Relaxed structures: Ba3Ag3AlCd2Ge6

In Ba3Ag3AlCd2Ge6, every Al atom was replaced by Ga or In. Each began in the structure of Ba3Ag3AlCd2Ge6, and the atoms and the lattice relaxed within its symmetry.

Ba3Ag3AlCd2Ge6 (F222), relaxed in PBEsol (GPAW):
{"group": "F222", "cell": {"a": 6.424, "b": 11.024, "c": 19.251}, "sites": [["Ag", "4d", 0.25, 0.25, 0.75], ["Ag", "8h", 0.25, 0.25, 0.0841], ["Al", "4c", 0.25, 0.25, 0.25], ["Ba", "4a", 0, 0, 0], ["Ba", "8g", 0, 0, 0.3337], ["Cd", "8h", 0.25, 0.25, 0.5847], ["Ge", "8f", 0, 0.1152, 0.5], ["Ge", "16k", 0.0067, 0.1168, 0.1696]]}

Ba3Ag3Cd2GaGe6 (F222), relaxed in PBEsol (GPAW):
{"group": "F222", "cell": {"a": 6.45, "b": 10.959, "c": 19.323}, "sites": [["Ag", "4d", 0.25, 0.25, 0.75], ["Ag", "8h", 0.25, 0.25, 0.083], ["Ba", "4a", 0, 0, 0], ["Ba", "8g", 0, 0, 0.3329], ["Cd", "8h", 0.25, 0.25, 0.5844], ["Ga", "4c", 0.25, 0.25, 0.25], ["Ge", "8f", 0, 0.1152, 0.5], ["Ge", "16k", 0.0059, 0.1171, 0.1692]]}

Ba3Ag3Cd2InGe6 (F222), relaxed in PBEsol (GPAW):
{"group": "F222", "cell": {"a": 6.478, "b": 11.114, "c": 19.382}, "sites": [["Ag", "4d", 0.25, 0.25, 0.75], ["Ag", "8h", 0.25, 0.25, 0.0827], ["Ba", "4a", 0, 0, 0], ["Ba", "8g", 0, 0, 0.3339], ["Cd", "8h", 0.25, 0.25, 0.5822], ["Ge", "8f", 0, 0.1143, 0.5], ["Ge", "16k", 0.0034, 0.1145, 0.8339], ["In", "4c", 0.25, 0.25, 0.25]]}
